Relaxed structures: Ti2GeSi3

Films of Ti2GeSi3 with (110) faces were cut to different thicknesses. Each has the bulk's composition, and bare surfaces. Indices refer to the conventional cell of the ordered crystal (C2221). The in-plane lattice was held at the bulk's, and all atoms relaxed.

Ti2GeSi3 (C2221), relaxed in PBEsol (VASP):
{"group": "C222_1", "cell": {"a": 8.276, "b": 8.562, "c": 4.816}, "sites": [["Ge", "4a", 0.0888, 0.5, 0], ["Si", "4a", 0.0818, 0, 0.5], ["Si", "8c", 0.1648, 0.2467, 0.2585], ["Ti", "4a", 0.2469, 0, 0], ["Ti", "4b", 0, 0.2471, 0.75]]}

The (110) surface of Ti2GeSi3 (C2221), 6.0 Å film, relaxed in PBEsol (VASP):
12
Lattice="4.8155 0 0 0 5.954 0 0 0 17.8979" pbc="T T F"
Ge 0.206 2.76 6.379
Si 1.143 5.321 6.686
Ti 2.363 1.608 7.481
Ti 3.568 4.605 7.541
Si 4.753 0.7 8.373
Si 1.211 3.642 8.518
Si 3.619 2.716 9.38
Si 2.345 5.658 9.525
Ti 1.16 1.754 10.357
Ti 4.771 4.75 10.417
Si 3.551 1.037 11.212
Ge 2.613 3.598 11.519

The (110) surface of Ti2GeSi3 (C2221), 11.9 Å film, relaxed in PBEsol (VASP):
24
Lattice="4.8155 0 0 0 5.954 0 0 0 23.8486" pbc="T T F"
Ge 0.125 2.529 6.448
Si 1.16 5.316 6.647
Ti 2.418 1.621 7.467
Ti 3.593 4.602 7.5
Si 4.809 0.694 8.382
Si 1.228 3.641 8.468
Si 3.646 2.677 9.411
Si 2.39 5.698 9.417
Ti 1.183 1.716 10.416
Ti 4.8 4.747 10.41
Si 3.551 0.766 11.408
Ge 2.398 3.774 11.405
Ge 4.806 2.786 12.443
Si 1.143 5.794 12.441
Ti 2.393 1.813 13.438
Ti 3.591 4.844 13.432
Si 4.798 0.862 14.432
Si 1.238 3.883 14.437
Si 3.636 2.919 15.381
Si 2.401 5.866 15.467
Ti 1.185 1.958 16.349
Ti 0.01 4.939 16.381
Si 3.568 1.244 17.202
Ge 2.533 4.031 17.401

The (110) surface of Ti2GeSi3 (C2221), 17.9 Å film, relaxed in PBEsol (VASP):
36
Lattice="4.8155 0 0 0 5.954 0 0 0 29.7993" pbc="T T F"
Ge 0.117 2.495 6.458
Si 1.157 5.334 6.639
Ti 2.424 1.621 7.468
Ti 3.601 4.606 7.496
Si 4.813 0.698 8.387
Si 1.235 3.65 8.455
Si 3.652 2.68 9.414
Si 2.397 5.698 9.417
Ti 1.19 1.716 10.418
Ti 4.811 4.744 10.412
Si 3.558 0.759 11.408
Ge 2.404 3.771 11.401
Ge 4.805 2.765 12.45
Si 1.156 5.78 12.452
Ti 2.397 1.823 13.428
Ti 3.602 4.835 13.426
Si 4.809 0.87 14.416
Si 1.232 3.89 14.415
Si 3.64 2.872 15.385
Si 2.401 5.892 15.384
Ti 1.194 1.927 16.374
Ti 4.805 4.939 16.371
Si 3.564 0.982 17.347
Ge 2.397 3.997 17.35
Si 1.15 0.049 18.391
Ge 4.812 2.991 18.399
Ti 2.403 2.018 19.388
Ti 3.598 5.046 19.381
Si 4.804 1.064 20.383
Si 1.244 4.082 20.385
Si 3.642 3.112 21.344
Si 2.406 0.11 21.412
Ti 1.193 2.156 22.303
Ti 0.016 5.141 22.331
Si 3.565 1.428 23.16
Ge 2.524 4.267 23.342
